Relaxed structures: MgHgS2

In MgHgS2, every Mg atom was replaced by Be or Cd. Each began in the structure of MgHgS2, and the atoms and the lattice relaxed within its symmetry.

MgHgS2 (Pmc21), relaxed in AM05 (VASP):
{"group": "Pmc2_1", "cell": {"a": 4.118, "b": 7.037, "c": 6.669}, "sites": [["Hg", "2b", 0.5, 0.3273, 0.5035], ["Mg", "2a", 0, 0.1699, 0.0002], ["S", "2a", 0, 0.1558, 0.3684], ["S", "2b", 0.5, 0.3267, 0.8866]]}

MgHgS2 (Pmc21), relaxed in SCAN+rVV10 (VASP):
{"group": "Pmc2_1", "cell": {"a": 4.092, "b": 6.99, "c": 6.661}, "sites": [["Hg", "2b", 0.5, 0.3243, 0.5081], ["Mg", "2a", 0, 0.1692, 0.998], ["S", "2a", 0, 0.1552, 0.3642], ["S", "2b", 0.5, 0.327, 0.8882]]}

BeHgS2 (Pmc21), relaxed in r2SCAN (our DFT code):
{"group": "Pmc2_1", "cell": {"a": 3.684, "b": 6.711, "c": 6.276}, "sites": [["Be", "2a", 0, 0.1536, 0.9993], ["Hg", "2b", 0.5, 0.3262, 0.5105], ["S", "2a", 0, 0.1186, 0.3354], ["S", "2b", 0.5, 0.3049, 0.9135]]}

BeHgS2 (Pmc21), relaxed in PBEsol (our DFT code):
{"group": "Pmc2_1", "cell": {"a": 3.658, "b": 6.643, "c": 6.229}, "sites": [["Be", "2a", 0, 0.1547, 0.999], ["Hg", "2b", 0.5, 0.3256, 0.5108], ["S", "2a", 0, 0.1191, 0.3355], ["S", "2b", 0.5, 0.3052, 0.9133]]}

BeHgS2 (Pmc21), relaxed in AM05 (VASP):
{"group": "Pmc2_1", "cell": {"a": 3.68, "b": 6.663, "c": 6.247}, "sites": [["Be", "2a", 0, 0.1543, 0.999], ["Hg", "2b", 0.5, 0.3259, 0.5105], ["S", "2a", 0, 0.1198, 0.336], ["S", "2b", 0.5, 0.3045, 0.9131]]}

BeHgS2 (Pmc21), relaxed in SCAN+rVV10 (VASP):
{"group": "Pmc2_1", "cell": {"a": 3.664, "b": 6.666, "c": 6.251}, "sites": [["Be", "2a", 0, 0.1522, 0.0001], ["Hg", "2b", 0.5, 0.3309, 0.5102], ["S", "2a", 0, 0.1211, 0.3367], ["S", "2b", 0.5, 0.3025, 0.9117]]}

CdHgS2 (Pmc21), relaxed in r2SCAN (our DFT code):
{"group": "Pmc2_1", "cell": {"a": 4.183, "b": 7.226, "c": 6.809}, "sites": [["Cd", "2a", 0, 0.1678, 0.0014], ["Hg", "2b", 0.5, 0.3326, 0.5017], ["S", "2a", 0, 0.1642, 0.3758], ["S", "2b", 0.5, 0.3317, 0.8797]]}

CdHgS2 (Pmc21), relaxed in AM05 (VASP):
{"group": "Pmc2_1", "cell": {"a": 4.164, "b": 7.196, "c": 6.783}, "sites": [["Cd", "2a", 0, 0.1678, 0.0014], ["Hg", "2b", 0.5, 0.3324, 0.5017], ["S", "2a", 0, 0.1644, 0.376], ["S", "2b", 0.5, 0.3321, 0.8794]]}

CdHgS2 (Pmc21), relaxed in SCAN+rVV10 (VASP):
{"group": "Pmc2_1", "cell": {"a": 4.161, "b": 7.169, "c": 6.772}, "sites": [["Cd", "2a", 0, 0.1711, 0.0008], ["Hg", "2b", 0.5, 0.3287, 0.5024], ["S", "2a", 0, 0.1622, 0.3759], ["S", "2b", 0.5, 0.3353, 0.8795]]}

CdHgS2 (Pmc21), held on the lattice of MgHgS2, relaxed in r2SCAN (our DFT code):
{"group": "Pmc2_1", "cell": {"a": 4.116, "b": 7.055, "c": 6.688}, "sites": [["Cd", "2a", 0, 0.1684, 0.001], ["Hg", "2b", 0.5, 0.3309, 0.503], ["S", "2a", 0, 0.1649, 0.3748], ["S", "2b", 0.5, 0.3315, 0.8797]]}

CdHgS2 (Pmc21), held on the lattice of MgHgS2, relaxed in PBEsol (our DFT code):
{"group": "Pmc2_1", "cell": {"a": 4.104, "b": 7.003, "c": 6.645}, "sites": [["Cd", "2a", 0, 0.168, 0.001], ["Hg", "2b", 0.5, 0.3313, 0.5025], ["S", "2a", 0, 0.1661, 0.3753], ["S", "2b", 0.5, 0.3305, 0.8797]]}

CdHgS2 (Pmc21), held on the lattice of MgHgS2, relaxed in AM05 (VASP):
{"group": "Pmc2_1", "cell": {"a": 4.119, "b": 7.037, "c": 6.669}, "sites": [["Cd", "2a", 0, 0.1678, 0.0011], ["Hg", "2b", 0.5, 0.3318, 0.5022], ["S", "2a", 0, 0.1661, 0.3756], ["S", "2b", 0.5, 0.3305, 0.8796]]}

CdHgS2 (Pmc21), held on the lattice of MgHgS2, relaxed in SCAN+rVV10 (VASP):
{"group": "Pmc2_1", "cell": {"a": 4.093, "b": 6.993, "c": 6.658}, "sites": [["Cd", "2a", 0, 0.1759, 0.001], ["Hg", "2b", 0.5, 0.3215, 0.5042], ["S", "2a", 0, 0.1586, 0.374], ["S", "2b", 0.5, 0.3395, 0.8794]]}
